PtZrS4 (P-3m1)

This crystal was modelled from HfZrS4 (P-3m1; itself made from HfS2 by substitution) by replacing Hf by Pt.

How was it computed?
Structure relaxed by PBE+D3(BJ) in the program VASP.

Computing times, on virtual CPUs of a shared server
Method | k-points | One run
PBE+D3(BJ) (VASP) | 10×10×2 | 2.4 min on 12 CPUs
One run is the wall time to compute the 12-atom cell from scratch, at fixed geometry with those k-points, plus any analysis of its bands, orbitals and charges, which differs between methods.

Spin-orbit coupling is left out of the properties listed below, though the crystal holds Pt. The formation energy's elemental references include the S8 molecule.

Where are the atoms?
The crystal is trigonal (P-3m1). Its primitive cell in POSCAR format:
PtZrS4
1.0
-1.7971 -3.1127 0
3.5943 0 0
0 0 20.9783
S Zr Pt
8 2 2
Direct
0.6667 0.3333 0.8324
0.3333 0.6667 0.7074
0.6667 0.3333 0.0535
0.3333 0.6667 0.9465
0.6667 0.3333 0.2926
0.3333 0.6667 0.1676
0.6667 0.3333 0.5661
0.3333 0.6667 0.4339
0 0 0.6365
0 0 0.3635
0 0 0.8899
0 0 0.1101

Zr has 6 S at 2.55 Å; Pt has 6 S at 2.39 to 2.40 Å.

What does the calculation predict?
Property | PBE+D3(BJ)
Band gap (eV) | 0.05
Formation energy (eV/atom) | −1.058
Volume per atom (Å³) | 19.56